Crystal record: V4Mo4Cr (I4/mmm)

The starting structure is a calculated one from the Alexandria database (agm006051950).

How was it computed?
Our DFT code relaxed the cell in r2SCAN, with our DFT code's soft PAW datasets, plane waves to 500 eV, Gaussian smearing of 0.1 eV. That geometry also served for the hybrid HSE06 (our DFT code). A copy was also relaxed with PBEsol (our DFT code) and the machine-learned potential MACE-MPA-0.

Computing times, on virtual CPUs of a shared AMD EPYC server
Method | k-points | One run
r2SCAN (our DFT code) | 11×11×11 | 73 s on 2 CPUs
r2SCAN (GPAW) | 11×11×11 | not given
PBEsol (our DFT code) | 11×11×11 | 80 s on 1 CPU
r2SCAN (our DFT code, second run) | 11×11×11 | 82 s on 1 CPU
HSE06 (our DFT code) | 10×10×10 | 3.1 min on 16 CPUs
MACE-MPA-0 | n/a | under 1 s on 1 CPU
One run is the wall time to compute the 9-atom cell from scratch, at fixed geometry with those k-points, plus any analysis of its bands, orbitals and charges, which differs between methods.

The properties listed below are for a state with no moment on Cr. HSE06 tends to make a metal's bands too wide and its moments too large, so a GGA is often nearer to measurement. The density of states is a broadened average over interpolated bands, and can be 20% or more from the value at the Fermi level itself.

Where are the atoms?
The crystal is tetragonal (I4/mmm). Its primitive cell in POSCAR format:
V4Mo4Cr
1.0
0 0 -3.0443
4.5552 -4.5552 -1.5222
-4.5552 -4.5552 1.5222
V Cr Mo
4 1 4
Direct
0.6617 0 0.3233
0.3383 0 0.6767
0.3383 0.3233 0
0.6617 0.6767 0
0 0 0
0.6721 0.3279 0.6721
0.3279 0.6721 0.3279
0 0.6721 0.6721
0 0.3279 0.3279

What does the calculation predict?
Property | Method and value
Formation energy (eV/atom) | r2SCAN gives −0.067, PBEsol gives −0.094, MACE-MPA-0 gives −0.093
Volume per atom (Å³) | r2SCAN gives 14.04, PBEsol gives 13.76, MACE-MPA-0 gives 14.42
Bulk modulus (GPa) | PBEsol gives 244, MACE-MPA-0 gives 277
Density of states at E_F (states/eV per atom) | r2SCAN gives 0.72, HSE06 gives 0.57, PBEsol gives 0.70
Shear modulus (GPa) | PBEsol gives 93, MACE-MPA-0 gives 97
Debye temperature from elasticity (K) | PBEsol gives 459, MACE-MPA-0 gives 472

It has no band gap in r2SCAN, and the states at the Fermi level are mainly V d and Mo d. It has none in HSE06 either.

What is known of its stability?
At 0 K, PBEsol finds no imaginary vibration at the zone centre.